Relaxed structures: GeSi3O8

In GeSi3O8 at 6 GPa, every Ge atom was replaced by Ti, Zr or Sn. Each began in the structure of GeSi3O8, and the atoms and the lattice relaxed at 6 GPa within its symmetry.

TiSi3O8 (P-4m2), at 6 GPa, relaxed in PBE (Quantum ESPRESSO):
{"group": "P-4m2", "cell": {"a": 5.329, "c": 7.667}, "sites": [["O", "4j", 0, 0.2507, 0.6149], ["O", "4k", 0.2401, 0.5, 0.8564], ["Si", "1d", 0, 0, 0.5], ["Si", "2g", 0, 0.5, 0.7313], ["Ti", "1b", 0.5, 0.5, 0]]}

ZrSi3O8 (P-4m2), at 6 GPa, relaxed in PBE (Quantum ESPRESSO):
{"group": "P-4m2", "cell": {"a": 5.39, "c": 7.967}, "sites": [["O", "4j", 0, 0.2509, 0.6084], ["O", "4k", 0.2352, 0.5, 0.8409], ["Si", "1d", 0, 0, 0.5], ["Si", "2g", 0, 0.5, 0.7191], ["Zr", "1b", 0.5, 0.5, 0]]}

SnSi3O8 (P-4m2), at 6 GPa, relaxed in PBE (Quantum ESPRESSO):
{"group": "P-4m2", "cell": {"a": 5.347, "c": 7.943}, "sites": [["O", "4j", 0, 0.2507, 0.6104], ["O", "4k", 0.2398, 0.5, 0.8403], ["Si", "1d", 0, 0, 0.5], ["Si", "2g", 0, 0.5, 0.7225], ["Sn", "1b", 0.5, 0.5, 0]]}
